Relaxed structures from a DFT study of Be on Zr's site in ZrO2 (P42/nmc)

They can include metastable forms and reference structures, such as a clean host or a free molecule. Learned potentials proposed many of the starting structures, and made any amorphous part.

A periodic cell (BeO40Zr19, charge -2), relaxed in r2SCAN:
60
Lattice="3.6008 7.2017 -5.2272 3.6008 7.2017 5.2272 7.2017 -3.6008 -5.2272" pbc="T T T"
O 9.907 2.772 -8.125
O 8.152 4.534 -7.595
Zr 6.38 4.502 -6.585
Zr 9.957 4.531 -6.522
O 6.339 2.736 -5.55
O 9.881 2.675 -5.529
O 6.248 6.271 -5.534
O 9.897 6.379 -5.514
O 13.461 9.914 -5.508
O 8.14 4.525 -4.964
O 8.043 8.098 -5.046
O 8.111 0.89 -4.922
O 4.332 4.431 -4.917
O 11.76 8.118 -4.937
Zr 11.723 9.964 -3.963
Zr 8.172 -0.903 -3.872
Zr 4.492 2.642 -3.925
Zr 8.093 2.722 -3.932
Zr 4.505 6.25 -3.906
Zr 8.11 6.348 -3.902
Zr 11.704 6.342 -3.921
Zr 8.137 9.838 -3.926
O 6.305 6.05 -2.999
O 6.37 10.19 -2.98
O 6.339 -0.928 -2.895
O 2.687 2.678 -2.894
O 6.277 2.672 -2.932
O 9.882 2.722 -2.918
O 9.913 6.208 -2.893
O 9.935 10.021 -2.922
O 8.232 8.112 -2.538
O 4.496 0.894 -2.372
O 11.675 8.107 -2.354
O 8.089 0.914 -2.303
O 4.443 4.51 -2.291
O 8.085 4.458 -2.312
O 8.137 11.827 -2.259
O 4.629 8.155 -2.151
Zr 2.704 0.879 -1.298
Zr 6.298 0.969 -1.332
Zr 2.64 4.497 -1.293
Zr 9.883 4.459 -1.343
Zr 6.258 4.72 -1.274
Zr 9.815 8.077 -1.319
Zr 6.308 11.542 -1.277
Be 5.566 8.12 -0.796
O 6.138 6.567 -0.352
O 2.697 2.698 -0.294
O 6.312 2.715 -0.295
O 9.931 6.249 -0.302
O 6.151 9.665 -0.327
O 4.578 4.509 0.308
O 7.982 4.582 0.258
O 8.347 8.105 0.302
O 0.957 0.882 0.377
O 4.292 8.108 0.374
Zr 8.168 6.355 1.294
Zr 4.511 6.267 1.35
O 6.355 6.315 2.298
O 4.514 8.044 2.948

A periodic cell (BeO40Zr19), relaxed in r2SCAN:
60
Lattice="3.6008 7.2017 -5.2272 3.6008 7.2017 5.2272 7.2017 -3.6008 -5.2272" pbc="T T T"
O 9.965 2.906 -8.116
O 7.988 4.447 -7.639
Zr 6.231 4.505 -6.581
Zr 9.741 4.544 -6.509
O 6.265 6.271 -5.552
O 9.932 2.691 -5.495
O 6.353 2.777 -5.545
O 9.925 6.381 -5.517
O 13.533 9.843 -5.528
O 8.069 0.983 -5.059
O 4.43 4.417 -5.057
O 8.172 4.56 -4.991
O 11.848 8.053 -5.021
O 8.009 8.137 -4.924
Zr 8.044 -0.772 -4.057
Zr 4.455 6.16 -4.029
Zr 11.68 9.904 -3.953
Zr 4.477 2.647 -3.948
Zr 8.047 2.739 -3.948
Zr 8.004 6.364 -3.872
Zr 11.638 6.384 -3.869
Zr 8.008 9.91 -3.907
O 6.202 6.123 -2.965
O 6.209 10.054 -2.979
O 6.372 -1.183 -2.925
O 2.675 2.629 -2.924
O 9.857 2.727 -2.913
O 6.288 2.758 -2.893
O 9.845 6.509 -2.934
O 9.829 9.781 -2.929
O 8.025 0.893 -2.419
O 4.431 4.487 -2.401
O 8.116 4.565 -2.375
O 11.748 8.159 -2.444
O 8.062 11.708 -2.413
O 4.506 0.835 -2.299
O 7.867 8.079 -2.179
Zr 2.676 4.555 -1.354
Zr 2.663 0.919 -1.316
Zr 6.308 0.974 -1.311
Zr 9.849 4.401 -1.303
Zr 6.289 4.672 -1.334
Zr 9.787 8.112 -1.343
Zr 6.259 11.434 -1.313
O 4.713 8.089 -1.198
Be 6.618 8.064 -1.064
O 10.051 6.236 -0.386
O 6.411 2.707 -0.284
O 2.691 2.767 -0.333
O 6.542 6.5 -0.329
O 6.535 9.624 -0.347
O 4.626 4.523 0.221
O 8.132 4.497 0.226
O 4.45 8.113 0.268
O 1.021 0.879 0.441
O 8.546 8.057 0.43
Zr 4.431 6.23 1.33
Zr 8.072 6.275 1.282
O 6.255 6.331 2.303
O 4.435 8.14 2.85

A periodic cell (BeO40Zr19, charge +2), relaxed in r2SCAN:
60
Lattice="3.6008 7.2017 -5.2272 3.6008 7.2017 5.2272 7.2017 -3.6008 -5.2272" pbc="T T T"
O 9.859 2.711 -8.094
O 8.06 4.549 -7.63
Zr 9.966 4.501 -6.693
Zr 6.31 4.445 -6.492
O 10.199 2.856 -5.484
O 6.141 6.306 -5.535
O 13.484 10.04 -5.492
O 6.189 2.639 -5.399
O 10.084 6.175 -5.397
O 8.042 4.475 -5.022
O 8.128 7.994 -5.035
O 11.984 8.005 -4.982
O 8.335 0.985 -4.937
Zr 4.441 6.39 -3.965
Zr 11.681 9.867 -3.959
Zr 8.135 2.742 -3.873
Zr 8.041 6.242 -3.915
Zr 8.021 9.784 -3.936
Zr 8.221 -0.777 -3.848
Zr 4.588 2.873 -3.725
Zr 11.611 6.444 -3.701
O 6.265 6.125 -2.957
O 9.954 2.664 -2.898
O 6.357 -0.955 -2.833
O 2.702 2.786 -2.836
O 6.369 2.824 -2.814
O 9.794 6.427 -2.791
O 9.818 9.875 -2.845
O 6.352 10.204 -2.824
O 4.601 0.952 -2.41
O 8.054 0.976 -2.35
O 8.178 4.516 -2.35
O 7.829 8.045 -2.393
O 8.227 11.907 -2.39
O 4.49 4.499 -2.327
O 4.677 7.948 -2.304
O 11.624 8.143 -2.322
Be 6.179 7.36 -1.752
Zr 2.713 0.897 -1.396
Zr 9.637 8.187 -1.446
Zr 6.358 11.925 -1.448
Zr 6.329 0.783 -1.258
Zr 6.343 4.44 -1.276
Zr 2.696 4.524 -1.263
Zr 9.891 4.674 -1.213
O 6.237 6.284 -0.424
O 6.308 8.707 -0.379
O 2.735 2.65 -0.23
O 6.414 2.57 -0.212
O 9.673 6.554 -0.179
O 7.851 11.619 0.195
O 0.771 1.043 0.313
O 4.557 4.405 0.257
O 8.05 4.523 0.275
O 7.586 8.357 0.287
O 5.185 8.361 0.438
Zr 4.609 6.207 1.219
Zr 8.1 6.289 1.322
O 6.342 6.499 2.293
O 4.43 8.238 2.883

A periodic cell (BeO40Zr19, charge +4, atomic moments summing to 1.8 μB), relaxed in r2SCAN:
60
Lattice="3.6008 7.2017 -5.2272 3.6008 7.2017 5.2272 7.2017 -3.6008 -5.2272" pbc="T T T"
O 10.034 2.883 -8.096
O 7.943 4.347 -7.72
Zr 6.209 4.422 -6.593
Zr 9.685 4.497 -6.571
O 6.246 6.188 -5.511
O 13.501 9.914 -5.474
O 9.992 2.727 -5.446
O 6.338 2.791 -5.373
O 9.871 6.306 -5.382
O 8.102 0.978 -5.09
O 8.144 4.487 -5.1
O 11.91 7.968 -5.094
O 7.933 8.111 -4.854
Zr 8.099 -0.831 -4.063
Zr 4.509 6.149 -4.088
Zr 8.025 6.248 -4.025
Zr 11.738 9.866 -3.954
Zr 8.074 9.981 -4.043
Zr 8.119 2.73 -3.939
Zr 4.624 2.629 -3.838
Zr 11.527 6.446 -3.748
O 2.716 2.677 -3.072
O 6.299 10.01 -3.015
O 6.26 6.554 -2.853
O 6.371 -1.136 -2.844
O 6.382 2.723 -2.761
O 9.91 2.666 -2.838
O 9.656 6.731 -2.797
O 9.678 9.653 -2.761
O 8.062 0.873 -2.487
O 4.6 4.53 -2.501
O 8.134 4.574 -2.475
O 11.809 8.198 -2.458
O 8.129 11.772 -2.543
O 4.563 0.899 -2.273
Be 6.035 7.241 -1.471
Zr 6.284 11.795 -1.485
Zr 2.83 4.593 -1.403
O 7.051 8.745 -1.412
Zr 6.373 0.839 -1.304
Zr 2.674 0.904 -1.319
Zr 6.384 4.422 -1.285
Zr 9.864 4.487 -1.286
O 4.664 8.071 -1.211
Zr 10.029 8.153 -1.175
O 6.693 9.591 -0.531
O 2.689 2.787 -0.424
O 10.081 6.238 -0.289
O 6.372 6.305 -0.283
O 6.405 2.613 -0.17
O 4.598 4.516 0.097
O 7.933 11.564 0.09
O 8.12 4.489 0.175
O 4.663 8.231 0.225
O 1.026 0.865 0.367
O 8.498 8.033 0.371
Zr 4.555 6.274 1.259
Zr 8.091 6.283 1.271
O 6.308 6.432 2.333
O 4.394 8.246 2.796

A periodic cell (BeO40Zr19, charge -1, atomic moments summing to 0.9 μB), relaxed in r2SCAN:
60
Lattice="3.6008 7.2017 -5.2272 3.6008 7.2017 5.2272 7.2017 -3.6008 -5.2272" pbc="T T T"
O 9.936 2.787 -8.106
O 8.111 4.472 -7.639
Zr 6.385 4.463 -6.59
Zr 10.097 4.511 -6.553
O 6.332 6.246 -5.561
O 9.965 2.644 -5.512
O 6.3 2.774 -5.48
O 9.847 6.363 -5.49
O 13.444 9.897 -5.476
O 8.032 0.904 -4.973
O 8.172 4.436 -5.018
O 4.347 4.476 -4.961
O 11.873 7.993 -4.96
O 8 8.108 -4.803
Zr 8.046 6.185 -4.023
Zr 8.101 -0.921 -3.938
Zr 4.499 2.683 -3.941
Zr 8.078 2.664 -3.888
Zr 4.509 6.247 -3.91
Zr 8.097 9.937 -3.887
Zr 11.706 9.878 -3.937
Zr 11.517 6.324 -3.823
O 2.645 2.61 -3.052
O 6.283 10.331 -3.1
O 6.305 6.018 -2.997
O 6.345 -1.03 -2.872
O 9.916 2.622 -2.878
O 6.287 2.742 -2.867
O 9.893 9.803 -2.858
O 9.719 6.559 -2.85
O 8.152 4.471 -2.385
O 11.7 8.122 -2.356
O 8.036 0.941 -2.322
O 4.443 4.463 -2.336
O 8.195 11.738 -2.339
O 4.505 0.898 -2.243
O 4.767 8.123 -2.208
O 7.775 8.354 -2.067
Zr 6.335 11.596 -1.363
Zr 2.661 0.894 -1.318
Zr 6.298 0.956 -1.29
Zr 9.844 4.423 -1.271
Zr 2.658 4.52 -1.337
Zr 6.294 4.656 -1.298
Be 6.256 8.039 -1.313
Zr 9.792 8.113 -1.233
O 6.549 9.575 -0.547
O 2.716 2.726 -0.379
O 6.316 6.553 -0.417
O 9.98 6.21 -0.291
O 6.38 2.666 -0.224
O 8.015 4.527 0.231
O 0.997 0.848 0.323
O 4.68 4.532 0.264
O 4.223 8.16 0.397
O 8.523 8.06 0.481
Zr 4.495 6.325 1.265
Zr 8.116 6.283 1.316
O 6.303 6.404 2.282
O 4.415 8.175 2.939

A periodic cell (BeO40Zr19, charge +1, atomic moments summing to 0.9 μB), relaxed in r2SCAN:
60
Lattice="3.6008 7.2017 -5.2272 3.6008 7.2017 5.2272 7.2017 -3.6008 -5.2272" pbc="T T T"
O 9.85 2.707 -8.104
O 8.055 4.475 -7.632
Zr 9.929 4.507 -6.68
Zr 6.333 4.446 -6.514
O 10.221 2.847 -5.505
O 6.207 6.265 -5.547
O 13.49 10.022 -5.487
O 6.342 2.722 -5.431
O 10.095 6.212 -5.404
O 8.148 4.499 -5.026
O 8.367 0.981 -4.886
O 8.153 8.026 -4.943
O 11.93 8.066 -4.948
Zr 8.173 -0.84 -3.9
Zr 8.105 2.744 -3.877
Zr 8.019 6.247 -3.915
Zr 4.435 6.309 -3.941
Zr 8.006 9.815 -3.903
Zr 11.645 9.944 -3.946
Zr 4.575 2.743 -3.79
Zr 11.565 6.523 -3.668
O 6.252 6.055 -2.986
O 9.953 2.645 -2.894
O 2.688 2.73 -2.908
O 6.342 -0.95 -2.832
O 6.332 2.804 -2.827
O 9.744 6.47 -2.77
O 9.793 9.799 -2.839
O 6.313 10.204 -2.85
O 8.17 4.489 -2.359
O 4.641 7.948 -2.352
O 8.225 11.869 -2.405
O 4.557 0.943 -2.287
O 8.039 0.986 -2.32
O 4.456 4.49 -2.338
O 7.732 8.043 -2.305
O 11.633 8.124 -2.263
Be 6.195 7.531 -1.659
Zr 2.649 0.894 -1.367
Zr 6.334 11.895 -1.446
Zr 2.677 4.536 -1.276
Zr 6.305 4.505 -1.308
Zr 9.558 8.162 -1.332
Zr 6.324 0.835 -1.222
Zr 9.893 4.615 -1.24
O 5.923 8.892 -0.484
O 6.204 6.367 -0.445
O 2.751 2.665 -0.268
O 6.426 2.635 -0.223
O 9.943 6.413 -0.201
O 7.825 11.553 0.179
O 0.914 0.946 0.269
O 4.588 4.415 0.255
O 8.056 4.588 0.261
O 8.188 8.196 0.336
O 5.034 8.408 0.389
Zr 4.601 6.195 1.221
Zr 8.147 6.398 1.292
O 6.348 6.5 2.259
O 4.413 8.228 2.836

A periodic cell (BeO40Zr19, charge +3, atomic moments summing to 0.9 μB), relaxed in r2SCAN:
60
Lattice="3.6008 7.2017 -5.2272 3.6008 7.2017 5.2272 7.2017 -3.6008 -5.2272" pbc="T T T"
O 10.01 2.882 -8.091
O 7.966 4.393 -7.692
Zr 6.22 4.459 -6.586
Zr 9.711 4.501 -6.538
O 9.967 2.696 -5.462
O 6.282 6.222 -5.499
O 13.497 9.879 -5.478
O 6.315 2.79 -5.436
O 9.839 6.328 -5.41
O 8.059 0.977 -5.087
O 4.394 4.446 -5.093
O 8.149 4.48 -5.075
O 11.898 7.963 -5.082
O 7.92 8.13 -4.83
Zr 8.085 -0.817 -4.065
Zr 4.507 6.174 -4.042
Zr 8.018 6.253 -4.021
Zr 8.068 9.985 -4.013
Zr 4.584 2.657 -3.924
Zr 8.109 2.715 -3.926
Zr 11.708 9.856 -3.946
Zr 11.524 6.429 -3.768
O 2.706 2.682 -3.099
O 6.274 10.039 -3.042
O 6.38 -1.149 -2.856
O 9.911 2.64 -2.848
O 6.351 2.737 -2.813
O 6.269 6.543 -2.824
O 9.649 6.762 -2.833
O 9.756 9.683 -2.831
O 8.055 0.887 -2.471
O 4.58 4.529 -2.478
O 8.135 4.57 -2.459
O 8.13 11.738 -2.513
O 11.798 8.175 -2.448
O 4.541 0.876 -2.261
Zr 6.295 11.679 -1.457
Zr 2.809 4.58 -1.411
Be 6.129 7.354 -1.435
O 7.257 8.637 -1.449
Zr 2.672 0.907 -1.322
Zr 6.359 0.865 -1.32
Zr 9.856 4.435 -1.269
Zr 6.369 4.462 -1.298
O 4.679 8.109 -1.203
Zr 9.988 8.149 -1.197
O 6.812 9.621 -0.594
O 2.671 2.78 -0.435
O 10.075 6.224 -0.331
O 6.386 6.321 -0.265
O 6.399 2.628 -0.216
O 4.593 4.511 0.116
O 8.115 4.475 0.196
O 4.547 8.187 0.261
O 1.015 0.866 0.367
O 8.546 8.009 0.421
Zr 4.527 6.257 1.257
Zr 8.075 6.259 1.294
O 6.278 6.405 2.347
O 4.384 8.244 2.811

A periodic cell (BeO40Zr19), relaxed in r2SCAN:
60
Lattice="3.6008 7.2017 -5.2272 3.6008 7.2017 5.2272 7.2017 -3.6008 -5.2272" pbc="T T T"
O 9.773 2.751 -8.071
O 8.132 4.536 -7.651
Zr 6.369 4.424 -6.68
Zr 9.949 4.474 -6.554
O 6.119 6.266 -5.562
O 9.883 2.644 -5.504
O 6.29 2.721 -5.538
O 9.918 6.35 -5.491
O 13.436 9.903 -5.503
O 8.02 8.045 -5.156
O 8.121 4.512 -5.062
O 8.07 0.88 -4.981
O 11.787 8.054 -4.977
O 4.214 4.384 -4.905
O 6.287 6.238 -4.092
Zr 4.59 2.59 -4.011
Zr 8.092 2.697 -4.004
Zr 4.207 6.282 -3.997
Zr 8.405 6.317 -3.962
Zr 8.048 9.744 -3.964
Zr 11.63 9.884 -3.975
Zr 8.142 -0.911 -3.924
Zr 11.835 6.272 -3.941
O 6.331 10.099 -2.96
O 6.35 -0.935 -2.878
O 2.804 2.732 -2.867
O 6.306 2.782 -2.885
O 9.808 2.955 -2.946
O 9.855 10.034 -2.915
O 10.075 6.204 -2.841
O 8.257 8.018 -2.629
O 4.547 0.899 -2.469
O 8.107 0.96 -2.368
O 7.965 4.861 -2.351
O 11.691 8.128 -2.383
O 4.558 4.823 -2.31
O 4.614 7.973 -2.221
O 8.06 11.904 -2.246
Zr 6.327 0.904 -1.39
Zr 2.77 0.987 -1.393
Zr 9.901 4.488 -1.368
Zr 2.699 4.536 -1.341
Zr 9.826 8.028 -1.342
Zr 6.287 11.443 -1.257
Zr 6.263 4.566 -1.183
Be 5.547 7.997 -0.839
O 6.154 6.488 -0.351
O 6.316 2.638 -0.274
O 2.7 2.713 -0.298
O 9.876 6.254 -0.284
O 6.141 9.572 -0.34
O 7.989 4.512 0.231
O 8.318 8.07 0.226
O 0.829 0.915 0.28
O 4.564 4.451 0.322
O 4.291 8.07 0.327
Zr 8.143 6.312 1.249
Zr 4.495 6.254 1.355
O 6.353 6.298 2.346
O 4.58 8.065 2.9

A periodic cell (BeO96Zr47, charge -2), relaxed in r2SCAN:
144
Lattice="0 -7.2017 10.4544 7.2017 -10.8025 0 7.2017 10.8025 0" pbc="T T T"
O 4.491 0.882 0.174
O 4.501 -6.283 0.297
O 8.095 -6.327 0.308
O 4.526 -2.688 0.278
O 8.127 -2.716 0.3
O 11.702 -2.719 0.313
O 0.872 0.899 0.35
O 8.148 0.894 0.289
O 11.684 0.896 0.298
O 4.521 4.476 0.29
O 8.108 4.501 0.291
O 8.075 8.113 0.305
Zr 4.5 -4.468 1.329
Zr 8.12 -4.527 1.336
Zr 11.7 -4.548 1.339
Zr 8.117 -0.907 1.321
Zr 11.707 -0.905 1.341
Zr 4.508 -0.849 1.338
Zr 4.503 2.62 1.327
Zr 8.113 2.69 1.319
Zr 11.706 2.702 1.329
Zr 8.116 6.303 1.329
Zr 8.143 -8.118 1.381
Zr 0.936 -0.895 1.369
O 9.938 -7.861 2.275
O 2.708 -4.542 2.323
O 6.309 -4.508 2.348
O 9.91 -4.449 2.338
O 2.73 -1.133 2.268
O 6.318 -0.999 2.343
O 9.897 -0.88 2.341
O 9.895 2.689 2.332
O 6.311 2.803 2.34
O 6.311 6.316 2.349
O 6.316 -8.154 2.359
O 13.521 -0.83 2.362
O 4.603 0.897 2.71
O 4.513 -6.325 2.892
O 8.082 -6.287 2.939
O 4.513 -2.756 2.944
O 0.877 -2.703 2.939
O 8.122 -2.724 2.91
O 11.719 -2.664 2.916
O 8.06 0.905 2.899
O 11.683 0.906 2.906
O 8.119 4.535 2.905
O 4.512 4.579 2.954
O 8.218 -9.89 3.069
Zr 6.307 -9.906 3.919
Zr 6.283 -6.283 3.939
Zr 2.717 -6.221 3.946
Zr 6.326 -2.689 3.9
Zr 6.203 0.898 3.9
Zr 9.875 0.898 3.931
Zr 6.324 4.489 3.9
Zr 9.901 -6.517 3.977
Zr 9.918 -2.779 3.956
Zr 13.493 -2.723 3.952
Zr 2.697 -2.486 3.968
Be 9.149 -9.903 4.431
O 9.739 -8.366 4.939
O 2.701 -4.422 4.943
O 6.38 -0.923 4.949
O 9.906 -0.925 4.945
O 2.527 -0.638 4.934
O 6.381 2.722 4.946
O 9.909 2.726 4.934
O 6.214 -11.741 4.962
O 6.209 -8.063 4.956
O 9.906 -4.576 4.957
O 6.265 -4.477 4.979
O 13.466 -4.527 4.987
O 4.466 -9.906 5.523
O 11.606 -6.408 5.53
O 4.448 -6.252 5.501
O 8.104 -6.328 5.527
O 0.894 -2.678 5.533
O 8.149 -2.732 5.524
O 11.653 -2.748 5.54
O 4.402 -2.596 5.523
O 8.184 0.9 5.544
O 8.143 4.533 5.528
O 7.854 -9.901 5.586
O 4.748 0.896 5.562
Zr 4.496 -8.085 6.499
Zr 11.679 -4.562 6.539
Zr 8.111 -4.514 6.546
Zr 4.479 -4.444 6.519
Zr 8.109 -0.906 6.527
Zr 11.698 -0.912 6.521
Zr 8.101 2.705 6.523
Zr 8.104 -11.705 6.577
Zr 11.715 -8.174 6.561
Zr 8.112 -8.099 6.575
Zr 0.891 -4.486 6.551
Zr 4.513 -0.835 6.563
O 6.28 -11.702 7.587
O 9.908 -11.719 7.589
O 2.696 -8.091 7.558
O 6.279 -8.1 7.578
O 9.915 -8.095 7.588
O 2.688 -4.491 7.569
O 6.298 -4.511 7.561
O 9.893 -4.524 7.583
O 13.497 -4.496 7.573
O 6.304 -0.916 7.58
O 9.899 -0.913 7.574
O 6.304 2.695 7.583
O 8.097 -13.494 8.149
O 4.489 -9.898 8.126
O 4.493 -6.288 8.069
O 8.103 -6.326 8.132
O 11.711 -6.281 8.144
O 4.504 -2.74 8.139
O 8.102 -2.723 8.134
O 11.693 -2.722 8.138
O 8.098 0.896 8.141
O 8.111 -9.901 8.15
O 0.886 -6.295 8.151
O 4.49 0.889 8.153
Zr 2.712 -6.314 9.124
Zr 6.279 -6.315 9.121
Zr 6.283 -13.506 9.172
Zr 2.699 -9.89 9.155
Zr 6.28 -9.904 9.164
Zr 9.892 -9.923 9.202
Zr 9.907 -6.303 9.176
Zr 13.496 -6.298 9.185
Zr 2.705 -2.731 9.174
Zr 6.301 -2.722 9.172
Zr 9.901 -2.688 9.163
Zr 6.312 0.896 9.189
O 6.261 -15.304 10.195
O 6.317 -11.702 10.189
O 9.906 -11.735 10.197
O 2.672 -8.09 10.167
O 6.339 -8.093 10.186
O 9.917 -8.116 10.191
O 13.473 -8.104 10.197
O 2.693 -4.535 10.177
O 6.325 -4.534 10.184
O 9.915 -4.491 10.182
O 6.308 -0.914 10.186
O 9.897 -0.881 10.183

A periodic cell (BeO96Zr47), relaxed in r2SCAN:
144
Lattice="0 -7.2017 10.4544 7.2017 -10.8025 0 7.2017 10.8025 0" pbc="T T T"
O 8.1 -6.202 0.219
O 8.108 -2.666 0.232
O 8.104 7.986 0.22
O 4.577 -6.325 0.282
O 4.493 -2.669 0.268
O 11.755 -2.679 0.291
O 4.441 0.901 0.336
O 8.129 0.911 0.251
O 11.778 0.888 0.276
O 4.454 4.477 0.276
O 8.119 4.472 0.264
O 0.99 0.892 0.577
Zr 8.119 -7.966 1.243
Zr 0.913 -1.047 1.246
Zr 4.517 -4.489 1.269
Zr 11.718 -4.51 1.276
Zr 8.124 -4.431 1.324
Zr 8.076 -0.87 1.325
Zr 11.73 -0.895 1.349
Zr 8.073 2.676 1.335
Zr 11.729 2.683 1.34
Zr 8.124 6.231 1.345
Zr 4.423 -0.893 1.367
Zr 4.423 2.699 1.362
O 9.841 -7.956 2.318
O 2.736 -4.648 2.298
O 6.302 -4.487 2.328
O 9.934 -4.354 2.296
O 2.637 -1.059 2.316
O 9.898 -0.901 2.312
O 6.246 -0.83 2.34
O 6.245 2.628 2.343
O 9.895 2.697 2.311
O 6.3 6.277 2.341
O 6.413 -8.278 2.392
O 13.613 -0.72 2.392
O 4.575 -6.415 2.897
O 8.112 -6.247 2.872
O 0.904 -2.763 2.873
O 4.503 -2.712 2.884
O 8.086 -2.666 2.864
O 11.783 -2.6 2.893
O 8.076 0.898 2.864
O 11.656 0.904 2.88
O 4.5 4.504 2.894
O 8.088 4.465 2.906
O 4.302 0.891 3.081
Zr 2.732 -6.253 3.931
Zr 6.344 -6.312 3.918
Zr 9.929 -2.755 3.914
Zr 6.302 -2.719 3.905
Zr 13.542 -2.703 3.926
Zr 6.189 0.899 3.92
Zr 9.832 0.901 3.906
Zr 6.292 4.512 3.923
Zr 6.175 -9.902 3.987
O 8.35 -9.905 4.026
Zr 9.933 -6.528 3.976
Zr 2.734 -2.487 3.971
Be 3.074 0.896 4.207
O 9.951 -4.57 4.901
O 2.755 -4.44 4.907
O 6.434 -0.954 4.92
O 9.972 -0.898 4.928
O 6.422 2.749 4.936
O 9.983 2.696 4.934
O 6.314 -11.748 5.003
O 10.162 -8.349 4.954
O 6.316 -8.061 5.006
O 6.396 -4.523 4.951
O 13.583 -4.487 4.97
O 2.955 -0.668 4.955
O 4.596 -9.904 5.501
O 8.075 -9.906 5.477
O 8.246 -6.37 5.489
O 4.497 -6.267 5.51
O 11.74 -6.324 5.499
O 4.548 -2.688 5.486
O 8.217 -2.725 5.487
O 11.695 -2.739 5.495
O 1.035 -2.647 5.484
O 8.183 0.906 5.487
O 8.217 4.522 5.555
O 4.935 0.892 5.665
Zr 4.478 -8.074 6.523
Zr 11.72 -8.126 6.541
Zr 0.926 -4.49 6.542
Zr 4.492 -4.476 6.527
Zr 8.132 -4.501 6.502
Zr 11.708 -4.525 6.527
Zr 4.517 -0.891 6.539
Zr 8.102 -0.897 6.491
Zr 11.692 -0.933 6.517
Zr 8.098 2.686 6.527
Zr 8.093 -11.764 6.608
Zr 8.088 -8.052 6.61
O 6.318 -4.531 7.544
O 9.897 -0.904 7.549
O 6.298 -11.721 7.587
O 9.911 -11.737 7.576
O 2.7 -8.093 7.562
O 6.292 -8.093 7.594
O 9.91 -8.083 7.585
O 2.72 -4.472 7.561
O 9.917 -4.546 7.556
O 13.514 -4.495 7.564
O 6.348 -0.919 7.58
O 6.335 2.723 7.595
O 8.098 -9.9 8.039
O 8.101 -13.485 8.089
O 4.502 -9.907 8.095
O 4.493 -6.304 8.144
O 8.098 -6.334 8.102
O 11.722 -6.307 8.121
O 8.121 -2.76 8.096
O 4.528 -2.706 8.106
O 11.696 -2.706 8.103
O 4.489 0.891 8.146
O 8.104 0.902 8.085
O 0.91 -6.258 8.229
Zr 2.702 -9.936 9.113
Zr 9.915 -6.303 9.15
Zr 2.728 -2.673 9.136
Zr 6.324 -2.721 9.133
Zr 9.907 -2.726 9.142
Zr 6.31 0.862 9.137
Zr 6.285 -13.488 9.15
Zr 6.279 -9.868 9.153
Zr 9.898 -9.875 9.156
Zr 2.712 -6.31 9.196
Zr 6.298 -6.288 9.156
Zr 13.482 -6.317 9.173
O 6.378 -15.301 10.189
O 6.272 -11.666 10.167
O 9.94 -11.67 10.164
O 2.646 -8.136 10.165
O 6.308 -8.078 10.191
O 9.947 -8.092 10.187
O 13.587 -8.13 10.197
O 2.645 -4.481 10.163
O 6.297 -4.508 10.184
O 9.97 -4.513 10.177
O 6.259 -0.941 10.176
O 9.966 -0.929 10.155
